Relaxed structures: MoPd2

In MoPd2, every Pd atom was replaced by Cu, Zn or Ag. Each began in the structure of MoPd2, and the atoms and the lattice relaxed within its symmetry.

MoPd2 (R-3m), relaxed in BEEF-vdW (VASP):
{"group": "R-3m", "cell": {"a": 2.809, "c": 20.631}, "sites": [["Mo", "3a", 0, 0, 0], ["Pd", "6c", 0, 0, 0.2247]]}

MoPd2 (R-3m), relaxed in HSE06 (our DFT code):
{"group": "R-3m", "cell": {"a": 2.764, "c": 20.307}, "sites": [["Mo", "3a", 0, 0, 0], ["Pd", "6c", 0, 0, 0.2248]]}

MoCu2 (R-3m), unstable to distortion according to a learned potential, relaxed in PBEsol (our DFT code):
{"group": "R-3m", "cell": {"a": 2.624, "c": 19.577}, "sites": [["Cu", "6c", 0, 0, 0.2187], ["Mo", "3a", 0, 0, 0]]}

MoCu2 (R-3m), unstable to distortion according to a learned potential, relaxed in BEEF-vdW (VASP):
{"group": "R-3m", "cell": {"a": 2.673, "c": 20.099}, "sites": [["Cu", "6c", 0, 0, 0.2192], ["Mo", "3a", 0, 0, 0]]}

MoCu2 (R-3m), unstable to distortion according to a learned potential, relaxed in HSE06 (our DFT code):
{"group": "R-3m", "cell": {"a": 2.629, "c": 20.145}, "sites": [["Cu", "6c", 0, 0, 0.219], ["Mo", "3a", 0, 0, 0]]}

MoZn2 (R-3m), relaxed in PBEsol (our DFT code):
{"group": "R-3m", "cell": {"a": 2.745, "c": 19.885}, "sites": [["Mo", "3a", 0, 0, 0], ["Zn", "6c", 0, 0, 0.2207]]}

MoZn2 (R-3m), relaxed in BEEF-vdW (VASP):
{"group": "R-3m", "cell": {"a": 2.803, "c": 20.33}, "sites": [["Mo", "3a", 0, 0, 0], ["Zn", "6c", 0, 0, 0.2215]]}

MoZn2 (R-3m), relaxed in HSE06 (our DFT code):
{"group": "R-3m", "cell": {"a": 2.78, "c": 20.145}, "sites": [["Mo", "3a", 0, 0, 0], ["Zn", "6c", 0, 0, 0.222]]}

MoAg2 (R-3m), unstable to distortion according to a learned potential, relaxed in PBEsol (our DFT code):
{"group": "R-3m", "cell": {"a": 2.768, "c": 21.777}, "sites": [["Ag", "6c", 0, 0, 0.2226], ["Mo", "3a", 0, 0, 0]]}

MoAg2 (R-3m), unstable to distortion according to a learned potential, relaxed in BEEF-vdW (VASP):
{"group": "R-3m", "cell": {"a": 2.826, "c": 22.511}, "sites": [["Ag", "6c", 0, 0, 0.2231], ["Mo", "3a", 0, 0, 0]]}

MoAg2 (R-3m), unstable to distortion according to a learned potential, relaxed in HSE06 (our DFT code):
{"group": "R-3m", "cell": {"a": 2.774, "c": 22.377}, "sites": [["Ag", "6c", 0, 0, 0.2229], ["Mo", "3a", 0, 0, 0]]}

MoZn2 (R-3m), held on the lattice of MoPd2, relaxed in r2SCAN (our DFT code):
{"group": "R-3m", "cell": {"a": 2.772, "c": 20.363}, "sites": [["Mo", "3a", 0, 0, 0], ["Zn", "6c", 0, 0, 0.2213]]}

MoZn2 (R-3m), held on the lattice of MoPd2, relaxed in PBEsol (our DFT code):
{"group": "R-3m", "cell": {"a": 2.755, "c": 20.176}, "sites": [["Mo", "3a", 0, 0, 0], ["Zn", "6c", 0, 0, 0.2212]]}

MoZn2 (R-3m), held on the lattice of MoPd2, relaxed in BEEF-vdW (VASP):
{"group": "R-3m", "cell": {"a": 2.809, "c": 20.631}, "sites": [["Mo", "3a", 0, 0, 0], ["Zn", "6c", 0, 0, 0.222]]}

MoZn2 (R-3m), held on the lattice of MoPd2, relaxed in HSE06 (our DFT code):
{"group": "R-3m", "cell": {"a": 2.764, "c": 20.306}, "sites": [["Mo", "3a", 0, 0, 0], ["Zn", "6c", 0, 0, 0.2221]]}
